Relaxed structures: In4PAsSb2

Biaxial strain was applied to In4PAsSb2 in the (0001) plane. Positive strain is tensile. The atoms and the rest of the lattice relaxed, so that the only stress is the imposed one.

In4PAsSb2 (R3m), relaxed in PBEsol (VASP):
{"group": "R3m", "cell": {"a": 4.42, "c": 43.461}, "sites": [["As", "3a", 0, 0, 0.1874], ["In", "3a", 0, 0, 0.004], ["In", "3a", 0, 0, 0.248], ["In", "3a", 0, 0, 0.5018], ["In", "3a", 0, 0, 0.7458], ["P", "3a", 0, 0, 0.6871], ["Sb", "3a", 0, 0, 0.437], ["Sb", "3a", 0, 0, 0.939]]}

In4PAsSb2 (R3m), relaxed in PBE (SIESTA):
{"group": "R3m", "cell": {"a": 4.516, "c": 44.377}, "sites": [["As", "3a", 0, 0, 0.1874], ["In", "3a", 0, 0, 0.0039], ["In", "3a", 0, 0, 0.2481], ["In", "3a", 0, 0, 0.5017], ["In", "3a", 0, 0, 0.7459], ["P", "3a", 0, 0, 0.6873], ["Sb", "3a", 0, 0, 0.4368], ["Sb", "3a", 0, 0, 0.9389]]}

In4PAsSb2 (R3m), -1% biaxial strain in the (0001) plane, relaxed in PBEsol (VASP):
{"group": "R3m", "cell": {"a": 4.376, "c": 43.735}, "sites": [["As", "3a", 0, 0, 0.1876], ["In", "3a", 0, 0, 0.0038], ["In", "3a", 0, 0, 0.2477], ["In", "3a", 0, 0, 0.5016], ["In", "3a", 0, 0, 0.7455], ["P", "3a", 0, 0, 0.6873], ["Sb", "3a", 0, 0, 0.4372], ["Sb", "3a", 0, 0, 0.9393]]}

In4PAsSb2 (R3m), -1% biaxial strain in the (0001) plane, relaxed in PBE (SIESTA):
{"group": "R3m", "cell": {"a": 4.47, "c": 44.627}, "sites": [["As", "3a", 0, 0, 0.8124], ["In", "3a", 0, 0, 0.2544], ["In", "3a", 0, 0, 0.4985], ["In", "3a", 0, 0, 0.7521], ["In", "3a", 0, 0, 0.9963], ["P", "3a", 0, 0, 0.3126], ["Sb", "3a", 0, 0, 0.0608], ["Sb", "3a", 0, 0, 0.5629]]}

In4PAsSb2 (R3m), +1% biaxial strain in the (0001) plane, relaxed in PBEsol (VASP):
{"group": "R3m", "cell": {"a": 4.464, "c": 43.196}, "sites": [["As", "3a", 0, 0, 0.1872], ["In", "3a", 0, 0, 0.0041], ["In", "3a", 0, 0, 0.2482], ["In", "3a", 0, 0, 0.502], ["In", "3a", 0, 0, 0.746], ["P", "3a", 0, 0, 0.687], ["Sb", "3a", 0, 0, 0.4367], ["Sb", "3a", 0, 0, 0.9387]]}

In4PAsSb2 (R3m), +1% biaxial strain in the (0001) plane, relaxed in PBE (SIESTA):
{"group": "R3m", "cell": {"a": 4.56, "c": 44.134}, "sites": [["As", "3a", 0, 0, 0.1873], ["In", "3a", 0, 0, 0.004], ["In", "3a", 0, 0, 0.2483], ["In", "3a", 0, 0, 0.5018], ["In", "3a", 0, 0, 0.7461], ["P", "3a", 0, 0, 0.6871], ["Sb", "3a", 0, 0, 0.4366], ["Sb", "3a", 0, 0, 0.9387]]}

In4PAsSb2 (R3m), +2% biaxial strain in the (0001) plane, relaxed in PBEsol (VASP):
{"group": "R3m", "cell": {"a": 4.508, "c": 42.937}, "sites": [["As", "3a", 0, 0, 0.187], ["In", "3a", 0, 0, 0.0043], ["In", "3a", 0, 0, 0.2485], ["In", "3a", 0, 0, 0.5022], ["In", "3a", 0, 0, 0.7463], ["P", "3a", 0, 0, 0.6868], ["Sb", "3a", 0, 0, 0.4365], ["Sb", "3a", 0, 0, 0.9384]]}

In4PAsSb2 (R3m), +2% biaxial strain in the (0001) plane, relaxed in PBE (SIESTA):
{"group": "R3m", "cell": {"a": 4.606, "c": 43.891}, "sites": [["As", "3a", 0, 0, 0.1871], ["In", "3a", 0, 0, 0.0041], ["In", "3a", 0, 0, 0.2486], ["In", "3a", 0, 0, 0.502], ["In", "3a", 0, 0, 0.7463], ["P", "3a", 0, 0, 0.687], ["Sb", "3a", 0, 0, 0.4364], ["Sb", "3a", 0, 0, 0.9384]]}

In4PAsSb2 (R3m), +2% biaxial strain in the (0001) plane, other dimensions held, relaxed in PBEsol (VASP):
{"group": "R3m", "cell": {"a": 4.508, "c": 43.465}, "sites": [["As", "3a", 0, 0, 0.1872], ["In", "3a", 0, 0, 0.0041], ["In", "3a", 0, 0, 0.2483], ["In", "3a", 0, 0, 0.502], ["In", "3a", 0, 0, 0.7461], ["P", "3a", 0, 0, 0.6871], ["Sb", "3a", 0, 0, 0.4366], ["Sb", "3a", 0, 0, 0.9386]]}

In4PAsSb2 (R3m), +2% biaxial strain in the (0001) plane, other dimensions held, relaxed in PBE (SIESTA):
{"group": "R3m", "cell": {"a": 4.606, "c": 44.375}, "sites": [["As", "3a", 0, 0, 0.1873], ["In", "3a", 0, 0, 0.004], ["In", "3a", 0, 0, 0.2484], ["In", "3a", 0, 0, 0.5019], ["In", "3a", 0, 0, 0.7462], ["P", "3a", 0, 0, 0.6872], ["Sb", "3a", 0, 0, 0.4365], ["Sb", "3a", 0, 0, 0.9385]]}
